Relaxed structures: Mg2Zn3Al

In Mg2Zn3Al, a fraction x of the Mg atoms was replaced by Li. Every composition used one cell of 12 atoms with 4 of these sites, and the atoms and the lattice relaxed.

Mg2Zn3Al (R-3m), relaxed in PBEsol (our DFT code):
{"group": "R-3m", "cell": {"a": 5.171, "c": 12.884}, "sites": [["Al", "3a", 0, 0, 0], ["Mg", "6c", 0, 0, 0.376], ["Zn", "9d", 0, 0.5, 0.5]]}

Mg2Zn3Al (R-3m), relaxed in vdW-DF2 (VASP):
{"group": "R-3m", "cell": {"a": 5.491, "c": 12.886}, "sites": [["Al", "3a", 0, 0, 0], ["Mg", "6c", 0, 0, 0.373], ["Zn", "9d", 0, 0.5, 0.5]]}

LiMg3Zn6Al2 (R3m), relaxed in PBEsol (our DFT code):
{"group": "R3m", "cell": {"a": 5.166, "c": 25.383}, "sites": [["Al", "3a", 0, 0, 0], ["Al", "3a", 0, 0, 0.4995], ["Li", "3a", 0, 0, 0.8126], ["Mg", "3a", 0, 0, 0.1858], ["Mg", "3a", 0, 0, 0.3121], ["Mg", "3a", 0, 0, 0.6903], ["Zn", "9b", 0.1668, 0.3336, 0.0836], ["Zn", "9b", 0.167, 0.334, 0.583]]}

LiMg3Zn6Al2 (R3m), relaxed in r2SCAN+D3(BJ) (our DFT code):
{"group": "R3m", "cell": {"a": 5.144, "c": 25.129}, "sites": [["Al", "3a", 0, 0, 0.0001], ["Al", "3a", 0, 0, 0.4995], ["Li", "3a", 0, 0, 0.8127], ["Mg", "3a", 0, 0, 0.186], ["Mg", "3a", 0, 0, 0.3124], ["Mg", "3a", 0, 0, 0.6896], ["Zn", "9b", 0.1668, 0.3336, 0.0836], ["Zn", "9b", 0.167, 0.3341, 0.583]]}

LiMg3Zn6Al2 (R3m), relaxed in HSE06 (our DFT code):
{"group": "R3m", "cell": {"a": 5.245, "c": 25.72}, "sites": [["Al", "3a", 0, 0, 0.0001], ["Al", "3a", 0, 0, 0.4996], ["Li", "3a", 0, 0, 0.8127], ["Mg", "3a", 0, 0, 0.1858], ["Mg", "3a", 0, 0, 0.3124], ["Mg", "3a", 0, 0, 0.6899], ["Zn", "9b", 0.1668, 0.3337, 0.0836], ["Zn", "9b", 0.167, 0.334, 0.583]]}

LiMgZn3Al (R3m), relaxed in r2SCAN (our DFT code):
{"group": "R3m", "cell": {"a": 5.15, "c": 12.646}, "sites": [["Al", "3a", 0, 0, 0.0007], ["Li", "3a", 0, 0, 0.3746], ["Mg", "3a", 0, 0, 0.6249], ["Zn", "9b", 0.1671, 0.3342, 0.8333]]}

LiMgZn3Al (R3m), relaxed in PBEsol (our DFT code):
{"group": "R3m", "cell": {"a": 5.133, "c": 12.626}, "sites": [["Al", "3a", 0, 0, 0.0007], ["Li", "3a", 0, 0, 0.3749], ["Mg", "3a", 0, 0, 0.6245], ["Zn", "9b", 0.1671, 0.3342, 0.8333]]}

LiMgZn3Al (R3m), relaxed in vdW-DF2 (VASP):
{"group": "R3m", "cell": {"a": 5.382, "c": 12.976}, "sites": [["Al", "3a", 0, 0, 0.9993], ["Li", "3a", 0, 0, 0.6269], ["Mg", "3a", 0, 0, 0.3736], ["Zn", "9b", 0.0016, 0.5008, 0.5001]]}

LiMgZn3Al (R3m), relaxed in r2SCAN+D3(BJ) (our DFT code):
{"group": "R3m", "cell": {"a": 5.107, "c": 12.546}, "sites": [["Al", "3a", 0, 0, 0.0007], ["Li", "3a", 0, 0, 0.3746], ["Mg", "3a", 0, 0, 0.6248], ["Zn", "9b", 0.1671, 0.3342, 0.8333]]}

LiMgZn3Al (R3m), relaxed in HSE06 (our DFT code):
{"group": "R3m", "cell": {"a": 5.209, "c": 12.814}, "sites": [["Al", "3a", 0, 0, 0.0007], ["Li", "3a", 0, 0, 0.3743], ["Mg", "3a", 0, 0, 0.6254], ["Zn", "9b", 0.1671, 0.3342, 0.8332]]}

Li3MgZn6Al2 (R3m), relaxed in PBEsol (our DFT code):
{"group": "R3m", "cell": {"a": 5.106, "c": 25.174}, "sites": [["Al", "3a", 0, 0, 0.0002], ["Al", "3a", 0, 0, 0.4995], ["Li", "3a", 0, 0, 0.3142], ["Li", "3a", 0, 0, 0.6868], ["Li", "3a", 0, 0, 0.8116], ["Mg", "3a", 0, 0, 0.1877], ["Zn", "9b", 0.0001, 0.5, 0.2504], ["Zn", "9b", 0.167, 0.3341, 0.0829]]}

Li3MgZn6Al2 (R3m), relaxed in r2SCAN+D3(BJ) (our DFT code):
{"group": "R3m", "cell": {"a": 5.083, "c": 25.027}, "sites": [["Al", "3a", 0, 0, 0.5005], ["Al", "3a", 0, 0, 0.9998], ["Li", "3a", 0, 0, 0.1883], ["Li", "3a", 0, 0, 0.3132], ["Li", "3a", 0, 0, 0.6858], ["Mg", "3a", 0, 0, 0.8125], ["Zn", "9b", 0.0007, 0.5004, 0.2504], ["Zn", "9b", 0.1667, 0.3334, 0.0829]]}

Li3MgZn6Al2 (R3m), relaxed in HSE06 (our DFT code):
{"group": "R3m", "cell": {"a": 5.193, "c": 25.497}, "sites": [["Al", "3a", 0, 0, 0.5005], ["Al", "3a", 0, 0, 0.9998], ["Li", "3a", 0, 0, 0.1877], ["Li", "3a", 0, 0, 0.3137], ["Li", "3a", 0, 0, 0.6856], ["Mg", "3a", 0, 0, 0.8127], ["Zn", "9b", 0.0007, 0.5004, 0.2504], ["Zn", "9b", "1/6", 0.3333, 0.0829]]}

Li2Zn3Al (R-3m), relaxed in r2SCAN (our DFT code):
{"group": "R-3m", "cell": {"a": 5.118, "c": 12.54}, "sites": [["Al", "3a", 0, 0, 0], ["Li", "6c", 0, 0, 0.3746], ["Zn", "9d", 0, 0.5, 0.5]]}

Li2Zn3Al (R-3m), relaxed in PBEsol (our DFT code):
{"group": "R-3m", "cell": {"a": 5.09, "c": 12.515}, "sites": [["Al", "3a", 0, 0, 0], ["Li", "6c", 0, 0, 0.3749], ["Zn", "9d", 0, 0.5, 0.5]]}

Li2Zn3Al (R-3m), relaxed in vdW-DF2 (VASP):
{"group": "R-3m", "cell": {"a": 5.391, "c": 12.775}, "sites": [["Al", "3a", 0, 0, 0], ["Li", "6c", 0, 0, 0.3717], ["Zn", "9d", 0, 0.5, 0.5]]}
